Relaxed structures: GaAlN2

The amount of Mn in strained GaAlN2 was varied, by putting it in place of one Al atom (site 2 of 2) in cells of 32 and 16 atoms. In each cell the atoms and the lattice normal to the strained plane relaxed.

Mn substituting for Al (site 2 of 2) in GaAlN2 (P3m1), under +2% of biaxial strain in the (0001) plane, 12.5% Mn, spin-polarized, relaxed in PBE:
{"group": "P3m1", "cell": {"a": 6.473, "c": 10.164}, "sites": [["Al", "1c", "2/3", "1/3", 0.2485], ["Al", "3d", 0.0002, 0.5001, 0.0057], ["Al", "3d", 0.168, 0.336, 0.2477], ["Ga", "1a", 0, 0, 0.4971], ["Ga", "1c", "2/3", "1/3", 0.7551], ["Ga", "3d", 0.168, 0.3359, 0.7561], ["Ga", "3d", 0.5002, 0.0005, 0.4987], ["Mn", "1a", 0, 0, 0.0084], ["N", "1a", 0, 0, 0.2996], ["N", "1a", 0, 0, 0.8189], ["N", "1c", "2/3", "1/3", 0.0608], ["N", "1c", "2/3", "1/3", 0.5603], ["N", "3d", 0.1662, 0.3324, 0.5605], ["N", "3d", 0.1737, 0.3473, 0.0608], ["N", "3d", 0.5002, 0.0004, 0.3037], ["N", "3d", 0.5003, 0.0007, 0.8172]]}

Mn substituting for Al (site 2 of 2) in GaAlN2 (P3m1), under +2% of biaxial strain in the (0001) plane, 25% Mn, spin-polarized, relaxed in PBE:
16
Lattice="1.6183 2.803 0 1.6183 -2.803 0 0 0 -20.5244" pbc="T T T"
N 1.618 0.934 -18.571
Ga 0 0 -17.949
N 0 0 -15.954
Ga 1.618 0.934 -15.333
N 1.618 0.934 -13.339
Al 0 0 -12.792
N 0 0 -10.879
Al 1.618 0.934 -10.324
N 1.618 0.934 -8.408
Ga 0 0 -7.776
N 0 0 -5.787
Ga 1.618 0.934 -5.162
N 1.618 0.934 -3.167
Al 0 0 -2.614
N 0 0 -0.69
Mn 1.618 0.934 -0.057
